Relaxed structures: MgCd4SeTe4

One point defect at a time was put into MgCd4SeTe4: Cd vacancy (site 2 of 4); Kr interstitial. The perfect cell has 30 atoms. Its lattice was held, and the atoms relaxed.

A neutral Cd vacancy (site 2 of 4) in MgCd4SeTe4 (Cm), 30-atom cell, relaxed in r2SCAN (VASP):
29
Lattice="7.5658 -6.857 -0.0107 7.5658 6.857 -0.0107 -5.5162 0 9.7163" pbc="T T T"
Te 8.293 -4.561 1.394
Te 8.252 0 1.379
Te 8.293 4.561 1.394
Mg 3.471 -2.24 2.019
Mg 11.008 0 1.954
Mg 3.471 2.24 2.019
Te 4.114 -4.583 3.44
Te 4.114 4.583 3.44
Te 3.984 0 3.571
Cd 6.775 0 3.836
Cd 6.919 -4.66 3.907
Cd 6.919 4.66 3.907
Te 7.578 -2.281 5.367
Te 0.293 0 5.406
Te 7.578 2.281 5.367
Cd 2.82 -4.545 6.019
Cd 2.82 4.545 6.019
Se 3.373 -2.247 7.172
Se 3.373 2.247 7.172
Se -4.109 0 7.272
Cd 5.937 -2.314 7.718
Cd -1.442 0 7.657
Cd 5.937 2.314 7.718
Te -0.725 -2.274 9.235
Te 6.812 0 9.187
Te -0.725 2.274 9.235
Cd 2.125 -2.297 9.479
Cd 2.125 2.297 9.479
Cd 9.649 0 9.564

A neutral Cd vacancy (site 2 of 4) in MgCd4SeTe4 (Cm), 30-atom cell, relaxed in PBEsol (VASP):
29
Lattice="7.5 -6.8003 -0.0074 7.5 6.8003 -0.0074 -5.4641 0 9.6402" pbc="T T T"
Te 8.214 -4.525 1.387
Te 8.145 0 1.369
Te 8.214 4.525 1.387
Mg 10.901 0 1.931
Mg 3.456 -2.193 2.019
Mg 3.456 2.193 2.019
Te 4.091 -4.544 3.428
Te 4.091 4.544 3.428
Te 3.906 0 3.656
Cd 6.694 0 3.817
Cd 6.868 -4.639 3.89
Cd 6.868 4.639 3.89
Te 7.517 -2.264 5.323
Te 7.517 2.264 5.323
Te 0.357 0 5.371
Cd 2.798 -4.505 5.976
Cd 2.798 4.505 5.976
Se 3.332 -2.203 7.101
Se 3.332 2.203 7.101
Se -4.056 0 7.211
Cd 5.881 -2.3 7.648
Cd -1.406 0 7.571
Cd 5.881 2.3 7.648
Te -0.715 -2.256 9.144
Te 6.763 0 9.089
Te -0.715 2.256 9.144
Cd 2.107 -2.286 9.406
Cd 2.107 2.286 9.406
Cd 9.574 0 9.493

A neutral Kr interstitial in MgCd4SeTe4 (Cm), 30-atom cell, relaxed in r2SCAN (VASP):
31
Lattice="7.5658 -6.857 -0.0107 7.5658 6.857 -0.0107 -5.5162 0 9.7163" pbc="T T T"
Te 8.301 -4.573 1.479
Mg 11.05 0 1.486
Te 8.301 4.574 1.479
Mg 3.438 -2.272 2.184
Mg 3.437 2.272 2.184
Kr 8.417 0.002 3.098
Te 4.049 -4.736 3.268
Te 4.049 4.736 3.268
Te 3.853 0 3.737
Cd 6.804 -4.635 3.889
Cd 6.804 4.635 3.889
Cd 6.232 -0.001 5.123
Te 0.02 0 5.493
Te 7.454 -2.465 5.595
Te 7.454 2.464 5.594
Cd 2.729 -4.787 5.773
Cd 2.729 4.787 5.772
Cd 2.724 0 6.491
Se 3.372 -2.622 7.088
Se 3.372 2.622 7.088
Se -4.122 0 7.276
Cd -1.522 0 7.823
Cd 5.867 -2.456 7.971
Cd 5.867 2.456 7.969
Te 7.044 0 8.937
Cd 2.026 -2.515 9.435
Cd 2.026 2.515 9.436
Te -0.783 -2.21 9.451
Te 3.249 0 9.505
Te -0.783 2.209 9.451
Cd -5.361 0.001 9.634

A neutral Kr interstitial in MgCd4SeTe4 (Cm), 30-atom cell, relaxed in PBEsol (VASP):
31
Lattice="7.5 -6.8003 -0.0074 7.5 6.8003 -0.0074 -5.4641 0 9.6402" pbc="T T T"
Te 8.22 -4.538 1.469
Mg 10.963 0 1.465
Te 8.22 4.538 1.469
Mg 3.414 -2.26 2.179
Mg 3.414 2.26 2.179
Kr 8.358 0.003 3.056
Te 4.027 -4.712 3.265
Te 4.027 4.712 3.265
Te 3.807 0 3.735
Cd 6.757 -4.593 3.866
Cd 6.757 4.592 3.866
Cd 6.185 0 5.089
Te 0.028 0 5.446
Te 7.4 -2.444 5.556
Te 7.4 2.444 5.558
Cd 2.709 -4.756 5.739
Cd 2.709 4.756 5.739
Cd 2.698 0 6.438
Se 3.329 -2.596 7.043
Se 3.329 2.596 7.043
Se -4.079 0 7.232
Cd -1.498 0 7.758
Cd 5.807 -2.433 7.903
Cd 5.807 2.433 7.904
Te 6.987 0 8.827
Cd 2.005 -2.493 9.377
Te -0.775 -2.195 9.366
Te 3.232 0 9.403
Te -0.775 2.195 9.366
Cd 2.005 2.492 9.377
Cd -5.318 0 9.564
